Relaxed structures: IrRhPd2

A uniaxial stress strained IrRhPd2 along [001]. Positive strain is tensile. Indices refer to the conventional cell of the ordered crystal (C2/m). On the hexagonal axes of the simpler crystal in which Rh and Ir aren't told apart, [001] is of the type <10-10>. The atoms and the rest of the lattice relaxed, so that the only stress is the imposed one.

IrRhPd2 (C2/m), -1% uniaxial strain along [001], relaxed in PBEsol (VASP):
{"group": "C2/m", "cell": {"a": 9.004, "b": 2.725, "c": 4.652, "beta": 100.17}, "sites": [["Ir", "2c", 0, 0, 0.5], ["Pd", "4i", 0.2483, 0.5, 0.7487], ["Rh", "2b", 0, 0.5, 0]]}

IrRhPd2 (C2/m), -2% uniaxial strain along [001], relaxed in PBEsol (VASP):
{"group": "C2/m", "cell": {"a": 9.023, "b": 2.738, "c": 4.605, "beta": 100.31}, "sites": [["Ir", "2c", 0, 0, 0.5], ["Pd", "4i", 0.2483, 0.5, 0.7487], ["Rh", "2b", 0, 0.5, 0]]}

IrRhPd2 (C2/m), -3% uniaxial strain along [001], relaxed in PBEsol (VASP):
{"group": "C2/m", "cell": {"a": 9.042, "b": 2.753, "c": 4.558, "beta": 100.49}, "sites": [["Ir", "2c", 0, 0, 0.5], ["Pd", "4i", 0.2483, 0.5, 0.7488], ["Rh", "2b", 0, 0.5, 0]]}

IrRhPd2 (C2/m), -3% uniaxial strain along [001], other dimensions held, relaxed in PBEsol (VASP):
{"group": "C2/m", "cell": {"a": 8.975, "b": 2.713, "c": 4.558, "beta": 99.74}, "sites": [["Ir", "2c", 0, 0, 0.5], ["Pd", "4i", 0.2485, 0.5, 0.749], ["Rh", "2b", 0, 0.5, 0]]}
